Computed properties of ScCr2Te4 (C2/m)

The starting structure is a calculated one from the Alexandria database (agm005911763).

Our DFT code relaxed the cell in PBEsol, with our DFT code's soft PAW datasets, plane waves to 420 eV, Gaussian smearing of 0.1 eV. That geometry also served for TASK (VASP) and r2SCAN (GPAW). A copy was also relaxed with the machine-learned potential SevenNet-0.

Computing times, on virtual CPUs of a shared AMD EPYC server
Method | k-points | One run
PBEsol (our DFT code) | 10×7×10 | 1.9 min on 2 CPUs
TASK (VASP) | 10×7×10 | not given
r2SCAN (GPAW) | 10×7×10 | not given
HSE06 (our DFT code) | 6×4×6 | 72 s on 8 CPUs
SevenNet-0 | n/a | under 1 s on 1 CPU
PBEsol+DMFT (w2dynamics) | 10×6×10 | not given
One run is the wall time to compute the 7-atom cell from scratch, at fixed geometry with those k-points, plus any analysis of its bands, orbitals and charges, which differs between methods. DMFT's k-points and times are for primitive cells, which can have fewer atoms, and one run covers its bands and all the iterations of its loop.

TASK is a meta-GGA for band gaps, whose exchange depends strongly on the kinetic energy density, with LDA correlation. The density of states is a broadened average over interpolated bands, and can be 20% or more from the value at the Fermi level itself. Bulk ScCr2Te4 was computed with parallel spins. At its relaxed geometry under PBEsol, the lower of two antiparallel starts ends about 30 meV per magnetic atom higher, and no other order was tried.

The crystal is monoclinic (C2/m). Its primitive cell in POSCAR format:
ScCr2Te4
1.0
0 3.9412 0
-3.3496 0 6.1189
7.2447 -1.9706 -0.0021
Sc Cr Te
1 2 4
Direct
0 0 0
0.2533 0.2676 0.5066
0.7467 0.7324 0.4934
0.1302 0.4651 0.2604
0.8698 0.5349 0.7396
0.364 0.0361 0.7281
0.636 0.9639 0.2719

Property | Method and value
Formation energy (eV/atom) | PBEsol gives −0.466, SevenNet-0 gives −0.610
Spin moment per atom (μB) | PBEsol gives 0.95, TASK gives 1.00, r2SCAN gives 1.00
Volume per atom (Å³) | PBEsol gives 24.95, SevenNet-0 gives 26.39
Bulk modulus (GPa) | PBEsol gives 48, SevenNet-0 gives 39
Density of states at E_F (states/eV per atom) | PBEsol gives 0.54, TASK gives 0.32, r2SCAN gives 0.38
Shear modulus (GPa) | PBEsol gives 30, SevenNet-0 gives 21
Debye temperature from elasticity (K) | PBEsol gives 247, SevenNet-0 gives 212
Highest phonon at Γ (cm⁻¹) | PBEsol gives 245, SevenNet-0 gives 197

It has no band gap in PBEsol, and the states at the Fermi level are mainly Cr d and Sc d. Dynamical mean-field theory (PBEsol+DMFT in w2dynamics; U = 4.5 eV and J = 0.7 eV on Cr d; a static U of 2 eV on Te p) describes the paramagnet at 600 K. Such results depend on U and J, and some true Mott insulators stay metals. The paramagnet is a bad metal, in which d electrons of Cr scatter too strongly to form quasiparticles, so it has no mass enhancement. It has unscreened d moments of up to 3.6 μB.

At 0 K, PBEsol finds no imaginary vibration at the zone centre.